Relaxed structures: Nb3Al2C

Films of Nb3Al2C with (001) faces were cut to different thicknesses. Each has the bulk's composition, and bare surfaces. The in-plane lattice was held at the bulk's, and all atoms relaxed.

Nb3Al2C (P4132), relaxed in r2SCAN+rVV10:
{"group": "P4_132", "cell": {"a": 7.083}, "sites": [["Al", "8c", 0.0704, 0.0704, 0.0704], ["C", "4a", 0.125, 0.625, 0.875], ["Nb", "12d", 0.0449, 0.875, 0.7051]]}

The (001) surface of Nb3Al2C (P4132), 3.5 Å film, relaxed in r2SCAN:
12
Lattice="7.0949 0 0 0 7.0949 0 0 0 15.8905" pbc="T T F"
Nb 0.918 1.901 6.649
Al 6.478 6.519 6.695
C 2.728 1.116 7.184
Nb 5.79 3.852 7.317
Al 1.377 4.703 7.337
Nb 3.766 6.397 7.601
Nb 3.329 2.849 8.29
Nb 1.305 0.304 8.574
Al 5.718 1.155 8.553
C 4.367 4.664 8.707
Al 0.617 2.971 9.195
Nb 6.177 5.448 9.241

The (001) surface of Nb3Al2C (P4132), 3.5 Å film, relaxed in PBEsol:
12
Lattice="7.0522 0 0 0 7.0522 0 0 0 15.8905" pbc="T T F"
Nb 0.899 1.898 6.672
Al 6.427 6.477 6.675
C 2.716 1.101 7.194
Nb 5.778 3.82 7.338
Al 1.389 4.685 7.351
Nb 3.753 6.357 7.605
Nb 3.299 2.831 8.286
Al 5.663 1.159 8.539
Nb 1.274 0.294 8.552
C 4.336 4.627 8.696
Al 0.625 2.951 9.216
Nb 6.154 5.425 9.218

The (001) surface of Nb3Al2C (P4132), 3.5 Å film, relaxed in r2SCAN+rVV10:
12
Lattice="7.0828 0 0 0 7.0828 0 0 0 15.8905" pbc="T T F"
Nb 0.915 1.9 6.648
Al 6.466 6.511 6.695
C 2.723 1.114 7.18
Nb 5.778 3.844 7.314
Al 1.377 4.695 7.332
Nb 3.758 6.381 7.599
Nb 3.325 2.84 8.291
Nb 1.305 0.303 8.577
Al 5.706 1.154 8.558
C 4.36 4.655 8.71
Al 0.617 2.97 9.195
Nb 6.168 5.441 9.242

The (001) surface of Nb3Al2C (P4132), 5.3 Å film, relaxed in r2SCAN:
18
Lattice="7.0949 0 0 0 7.0949 0 0 0 17.6535" pbc="T T F"
Nb 0.896 1.883 6.575
Al 6.537 6.504 6.731
C 2.554 0.896 7.056
Nb 5.707 3.931 7.326
Al 1.333 4.659 7.369
Nb 3.779 6.364 7.7
Nb 3.294 2.673 8.169
Al 5.823 1.27 8.409
Nb 1.382 0.392 8.827
C 4.315 4.553 8.827
Al 0.504 3.046 9.245
Nb 6.195 5.575 9.485
Nb 2.505 5.09 9.954
Al 4.21 0.441 10.285
Nb 4.938 3.162 10.327
C 0.878 6.315 10.598
Al 2.365 2.331 10.923
Nb 6.985 0.877 11.078

The (001) surface of Nb3Al2C (P4132), 5.3 Å film, relaxed in PBEsol:
18
Lattice="7.0522 0 0 0 7.0522 0 0 0 17.6535" pbc="T T F"
Nb 0.884 1.892 6.599
Al 6.498 6.466 6.726
C 2.536 0.891 7.063
Nb 5.685 3.896 7.34
Al 1.343 4.648 7.373
Nb 3.762 6.322 7.708
Nb 3.27 2.659 8.174
Al 5.779 1.256 8.405
Nb 1.375 0.388 8.827
C 4.294 4.522 8.827
Al 0.507 3.036 9.248
Nb 6.156 5.545 9.48
Nb 2.494 5.053 9.945
Al 4.167 0.42 10.28
Nb 4.919 3.13 10.313
C 0.872 6.279 10.59
Al 2.349 2.318 10.927
Nb 6.923 0.879 11.054

The (001) surface of Nb3Al2C (P4132), 5.3 Å film, relaxed in r2SCAN+rVV10:
18
Lattice="7.0828 0 0 0 7.0828 0 0 0 17.6535" pbc="T T F"
Nb 0.893 1.884 6.576
Al 6.525 6.493 6.727
C 2.549 0.893 7.054
Nb 5.696 3.921 7.324
Al 1.333 4.654 7.369
Nb 3.773 6.351 7.699
Nb 3.288 2.667 8.17
Al 5.812 1.266 8.41
Nb 1.38 0.391 8.827
C 4.31 4.544 8.827
Al 0.505 3.041 9.243
Nb 6.186 5.566 9.483
Nb 2.502 5.081 9.955
Al 4.199 0.437 10.285
Nb 4.933 3.157 10.33
C 0.877 6.304 10.599
Al 2.36 2.329 10.926
Nb 6.969 0.878 11.078

The (001) surface of Nb3Al2C (P4132), 7.1 Å film, relaxed in r2SCAN:
24
Lattice="7.0949 0 0 0 7.0949 0 0 0 19.4166" pbc="T T F"
Nb 0.898 1.908 6.625
Al 6.565 6.491 6.701
C 2.484 0.845 7.083
Nb 5.685 3.866 7.27
Al 1.337 4.664 7.351
Nb 3.856 6.431 7.621
Nb 3.294 2.597 8.167
Al 5.849 1.252 8.422
C 4.384 4.528 8.695
Nb 1.421 0.295 8.921
Al 0.54 3.025 9.229
Nb 6.256 5.605 9.479
Nb 2.709 5.038 9.937
Al 4.088 0.523 10.187
Nb 4.969 3.253 10.495
C 0.837 6.114 10.722
Al 2.301 2.296 10.995
Nb 6.842 0.951 11.249
Nb 0.308 4.211 11.796
Al 4.884 5.979 12.066
Nb 2.137 6.777 12.146
C 6.032 2.702 12.333
Al 3.017 4.151 12.716
Nb 4.445 1.639 12.792

The (001) surface of Nb3Al2C (P4132), 7.1 Å film, relaxed in PBEsol:
24
Lattice="7.0522 0 0 0 7.0522 0 0 0 19.4166" pbc="T T F"
Nb 0.883 1.92 6.656
Al 6.526 6.455 6.696
C 2.457 0.837 7.103
Nb 5.668 3.838 7.284
Al 1.354 4.659 7.368
Nb 3.828 6.377 7.636
Nb 3.274 2.585 8.175
Al 5.809 1.245 8.419
C 4.354 4.496 8.706
Nb 1.413 0.293 8.934
Al 0.536 3.017 9.236
Nb 6.211 5.573 9.47
Nb 2.685 5.005 9.946
Al 4.062 0.509 10.18
Nb 4.939 3.233 10.483
C 0.828 6.083 10.711
Al 2.283 2.281 10.997
Nb 6.8 0.941 11.242
Nb 0.302 4.201 11.78
Al 4.88 5.919 12.049
Nb 2.142 6.74 12.132
C 5.983 2.689 12.314
Al 3 4.123 12.721
Nb 4.409 1.606 12.761

The (001) surface of Nb3Al2C (P4132), 7.1 Å film, relaxed in r2SCAN+rVV10:
24
Lattice="7.0828 0 0 0 7.0828 0 0 0 19.4166" pbc="T T F"
Nb 0.894 1.909 6.627
Al 6.552 6.482 6.697
C 2.479 0.843 7.084
Nb 5.676 3.856 7.27
Al 1.338 4.661 7.356
Nb 3.849 6.416 7.622
Nb 3.289 2.592 8.17
Al 5.839 1.249 8.424
C 4.377 4.52 8.697
Nb 1.42 0.295 8.923
Al 0.54 3.022 9.23
Nb 6.244 5.597 9.476
Nb 2.703 5.028 9.941
Al 4.081 0.52 10.186
Nb 4.961 3.247 10.494
C 0.836 6.104 10.719
Al 2.298 2.292 10.993
Nb 6.83 0.949 11.246
Nb 0.307 4.208 11.794
Al 4.879 5.963 12.061
Nb 2.135 6.768 12.147
C 6.02 2.698 12.332
Al 3.011 4.143 12.72
Nb 4.436 1.632 12.79

The (001) surface of Nb3Al2C (P4132), 8.8 Å film, relaxed in r2SCAN:
30
Lattice="7.0949 0 0 0 7.0949 0 0 0 21.1797" pbc="T T F"
Nb 0.904 1.929 6.596
Al 6.575 6.522 6.669
C 2.511 0.886 7.052
Nb 5.706 3.885 7.266
Al 1.354 4.675 7.329
Nb 3.814 6.432 7.622
Nb 3.297 2.617 8.208
Al 5.837 1.272 8.397
C 4.394 4.472 8.721
Nb 1.429 0.326 8.891
Al 0.529 3.042 9.201
Nb 6.189 5.653 9.404
Nb 2.728 5.053 9.952
Al 4.087 0.538 10.195
Nb 5.032 3.259 10.59
C 0.84 6.161 10.59
Al 2.312 2.314 10.985
Nb 6.827 0.955 11.228
Nb 0.332 4.415 11.776
Al 4.816 5.85 11.978
Nb 2.1 6.751 12.289
C 6.246 2.62 12.459
Al 3.046 4.063 12.782
Nb 4.391 1.524 12.972
Nb 1.111 2.04 13.558
Nb 5.659 3.932 13.913
Al 6.449 6.676 13.851
C 2.66 0.737 14.128
Al 1.2 4.802 14.51
Nb 3.703 6.226 14.584

The (001) surface of Nb3Al2C (P4132), 8.8 Å film, relaxed in PBEsol:
30
Lattice="7.0522 0 0 0 7.0522 0 0 0 21.1797" pbc="T T F"
Nb 0.888 1.94 6.631
Al 6.537 6.485 6.673
C 2.478 0.872 7.067
Nb 5.687 3.861 7.287
Al 1.371 4.664 7.349
Nb 3.791 6.38 7.646
Nb 3.279 2.594 8.22
Al 5.799 1.264 8.401
C 4.362 4.439 8.736
Nb 1.426 0.324 8.908
Al 0.523 3.036 9.216
Nb 6.144 5.62 9.406
Nb 2.704 5.021 9.961
Al 4.056 0.532 10.191
Nb 5.003 3.24 10.59
C 0.832 6.121 10.59
Al 2.295 2.293 10.989
Nb 6.784 0.941 11.219
Nb 0.331 4.381 11.774
Al 4.799 5.812 11.964
Nb 2.087 6.715 12.271
C 6.202 2.599 12.444
Al 3.027 4.036 12.779
Nb 4.357 1.516 12.959
Nb 1.091 2.028 13.534
Al 6.427 6.66 13.831
Nb 5.624 3.924 13.893
C 2.635 0.715 14.113
Al 1.195 4.774 14.507
Nb 3.703 6.177 14.549

The (001) surface of Nb3Al2C (P4132), 8.8 Å film, relaxed in r2SCAN+rVV10:
30
Lattice="7.0828 0 0 0 7.0828 0 0 0 21.1797" pbc="T T F"
Nb 0.9 1.93 6.6
Al 6.561 6.512 6.667
C 2.505 0.884 7.053
Nb 5.696 3.874 7.267
Al 1.353 4.671 7.334
Nb 3.809 6.42 7.624
Nb 3.292 2.612 8.212
Al 5.827 1.269 8.401
C 4.387 4.465 8.724
Nb 1.427 0.326 8.893
Al 0.528 3.04 9.205
Nb 6.178 5.644 9.404
Nb 2.722 5.044 9.954
Al 4.08 0.536 10.195
Nb 5.023 3.253 10.59
C 0.839 6.152 10.59
Al 2.307 2.309 10.985
Nb 6.814 0.952 11.226
Nb 0.332 4.408 11.776
Al 4.81 5.84 11.975
Nb 2.097 6.739 12.287
C 6.235 2.616 12.456
Al 3.04 4.057 12.778
Nb 4.382 1.521 12.968
Nb 1.108 2.038 13.556
Al 6.442 6.665 13.846
Nb 5.645 3.925 13.912
C 2.655 0.735 14.126
Al 1.2 4.791 14.513
Nb 3.701 6.212 14.58
